Relaxed structures: SnWS2Se2

In SnWS2Se2, every Sn atom was replaced by Ge, Pd or Pb. Each began in the structure of SnWS2Se2, and the atoms and the lattice relaxed within its symmetry.

PbWS2Se2 (Cm), held on the lattice of SnWS2Se2, relaxed in rVV10:
{"group": "Cm", "cell": {"a": 13.277, "b": 3.607, "c": 6.909, "beta": 119.11}, "sites": [["Pb", "2a", 0.4904, 0, 0.1547], ["S", "2a", 0.1266, 0.5, 0.933], ["S", "2a", 0.1319, 0, 0.5185], ["Se", "2a", 0.3606, 0.5, 0.8102], ["Se", "2a", 0.3716, 0, 0.407], ["W", "2a", 0.0189, 0, 0.6766]]}
